Relaxed structures: BaIrGaO6

Films of BaIrGaO6 with (11-20) faces were cut to different thicknesses. Each has the bulk's composition, and bare surfaces. The in-plane lattice was held at the bulk's, and all atoms relaxed.

BaIrGaO6 (P312), relaxed in PBEsol:
{"group": "P312", "cell": {"a": 5.188, "c": 5.645}, "sites": [["Ba", "1a", 0, 0, 0], ["Ga", "1d", "1/3", "2/3", 0.5], ["Ir", "1f", "2/3", "1/3", 0.5], ["O", "6l", 0.3943, 0.012, 0.6917]]}

The (11-20) surface of BaIrGaO6 (P312), 5.2 Å film, relaxed in r2SCAN:
18
Lattice="5.6299 0 0 0 9.0175 0 0 0 17.7019" pbc="T T F"
O 3.165 7.087 5.688
O 3.298 3.016 7.131
Ir 2.988 7.554 7.292
O 1.787 8.962 7.52
O 4.176 8.961 7.661
Ga 2.978 1.469 7.916
Ba 5.426 4.01 7.934
O 1.666 6.487 8.088
O 4.083 6.558 8.448
O 1.547 2.049 9.254
O 3.964 1.979 9.614
Ga 2.652 5.978 9.786
Ba 0.204 8.519 9.768
O 1.454 4.453 10.041
O 3.842 4.454 10.182
Ir 2.642 3.045 10.409
O 2.332 7.524 10.571
O 2.465 2.578 12.013

The (11-20) surface of BaIrGaO6 (P312), 5.2 Å film, relaxed in PBEsol:
18
Lattice="5.6445 0 0 0 8.985 0 0 0 17.7019" pbc="T T F"
O 3.202 6.978 5.725
O 3.426 3.018 7.088
Ir 3.012 7.506 7.316
O 1.825 8.928 7.496
O 4.219 8.914 7.615
Ga 3.037 1.476 7.857
Ba 5.414 4.061 8.006
O 1.668 6.464 8.115
O 4.083 6.566 8.535
O 1.562 2.073 9.167
O 3.976 1.971 9.587
Ba 0.23 8.553 9.696
Ga 2.608 5.969 9.844
O 1.425 4.422 10.087
O 3.819 4.435 10.206
Ir 2.633 3.014 10.386
O 2.219 7.51 10.614
O 2.442 2.485 11.977

The (11-20) surface of BaIrGaO6 (P312), 7.8 Å film, relaxed in r2SCAN:
27
Lattice="5.6299 0 0 0 9.0175 0 0 0 20.2956" pbc="T T F"
O 2.662 6.781 6.114
O 4.248 2.821 6.675
O 4.36 8.768 7.405
Ga 3.491 1.518 7.584
Ir 2.944 7.58 7.573
O 2.039 0.16 7.778
Ba 0.081 4.326 7.883
O 2.126 2.732 8.433
O 4.099 6.671 8.715
O 1.716 6.89 8.845
O 4.121 1.708 9.404
O 4.042 4.394 9.975
Ir 2.815 2.924 10.148
Ga 2.815 5.906 10.148
Ba 0 8.718 10.148
O 1.587 4.394 10.32
O 1.508 1.708 10.892
O 3.914 6.89 11.451
O 1.531 6.671 11.581
O 3.504 2.732 11.863
Ba 5.549 4.326 12.413
O 3.591 0.16 12.517
Ga 2.138 1.518 12.711
Ir 2.686 7.58 12.722
O 1.27 8.768 12.891
O 1.382 2.821 13.621
O 2.968 6.781 14.181

The (11-20) surface of BaIrGaO6 (P312), 7.8 Å film, relaxed in PBEsol:
27
Lattice="5.6445 0 0 0 8.985 0 0 0 20.2956" pbc="T T F"
O 2.728 6.772 6.114
O 4.414 2.805 6.743
O 4.412 8.738 7.441
Ga 3.556 1.528 7.605
Ir 2.984 7.561 7.592
O 2.082 0.171 7.791
Ba 0.142 4.353 7.954
O 2.204 2.797 8.381
O 4.119 6.655 8.753
O 1.722 6.841 8.815
O 4.119 1.641 9.488
O 4.063 4.351 9.944
Ir 2.822 2.878 10.148
Ga 2.822 5.855 10.148
Ba 0 8.633 10.148
O 1.582 4.351 10.352
O 1.526 1.641 10.808
O 1.525 6.655 11.542
O 3.923 6.841 11.48
O 3.44 2.797 11.915
Ba 5.503 4.353 12.342
O 3.563 0.171 12.505
Ga 2.088 1.528 12.691
Ir 2.661 7.561 12.704
O 1.233 8.738 12.855
O 1.23 2.805 13.553
O 2.916 6.772 14.181

The (11-20) surface of BaIrGaO6 (P312), 10.4 Å film, relaxed in r2SCAN:
36
Lattice="5.6299 0 0 0 9.0175 0 0 0 22.8894" pbc="T T F"
O 3.175 6.889 5.911
O 3.74 3.001 6.95
Ir 3.064 7.581 7.444
O 4.28 8.994 7.522
O 1.898 9.007 7.637
Ga 3.118 1.56 7.77
Ba 5.626 4.352 7.886
O 1.782 6.548 8.382
O 4.161 6.822 8.741
O 1.613 2.487 8.767
O 3.761 1.65 9.601
O 3.76 4.245 9.673
Ga 2.825 5.924 9.982
Ba 0.106 8.898 9.97
Ir 2.583 2.937 10.343
O 1.499 4.528 10.518
O 2.073 7.442 10.9
O 1.498 1.815 11.404
O 4.132 6.324 11.485
O 3.557 2.934 11.989
O 4.13 0.02 12.372
Ir 3.047 7.446 12.546
Ga 2.805 1.416 12.908
Ba 5.524 4.389 12.919
O 1.869 8.753 13.216
O 1.868 6.159 13.288
O 1.469 2.313 14.149
O 4.017 6.996 14.122
O 3.848 2.04 14.507
Ba 0.004 8.861 15.003
Ga 2.512 6.069 15.119
O 3.731 4.499 15.252
Ir 2.566 3.072 15.445
O 1.35 4.485 15.368
O 1.89 7.51 15.939
O 2.454 2.38 16.978

The (11-20) surface of BaIrGaO6 (P312), 10.4 Å film, relaxed in PBEsol:
36
Lattice="5.6445 0 0 0 8.985 0 0 0 22.8894" pbc="T T F"
O 3.154 6.837 5.956
O 3.855 3.01 6.998
Ir 3.059 7.556 7.486
O 4.304 8.946 7.519
O 1.914 0.012 7.658
Ga 3.174 1.566 7.779
Ba 0.018 4.385 7.968
O 1.76 6.54 8.423
O 1.642 2.525 8.726
O 4.152 6.81 8.791
O 3.755 1.58 9.645
O 3.738 4.214 9.615
Ba 0.117 8.865 9.939
Ga 2.806 5.89 10.025
Ir 2.585 2.913 10.332
O 1.496 4.495 10.602
O 2.092 7.467 10.918
O 1.514 1.748 11.367
O 4.13 6.24 11.522
O 3.553 2.975 11.972
O 4.148 0.003 12.287
Ir 3.059 7.406 12.558
Ga 2.838 1.397 12.865
Ba 5.528 4.373 12.951
O 1.89 6.072 13.244
O 1.906 8.707 13.275
O 1.493 2.318 14.099
O 4.002 7.017 14.163
O 3.884 2.048 14.467
Ba 5.626 8.877 14.921
Ga 2.471 6.059 15.11
O 3.73 4.504 15.231
Ir 2.585 3.063 15.403
O 1.34 4.453 15.371
O 1.789 7.502 15.891
O 2.491 2.344 16.934
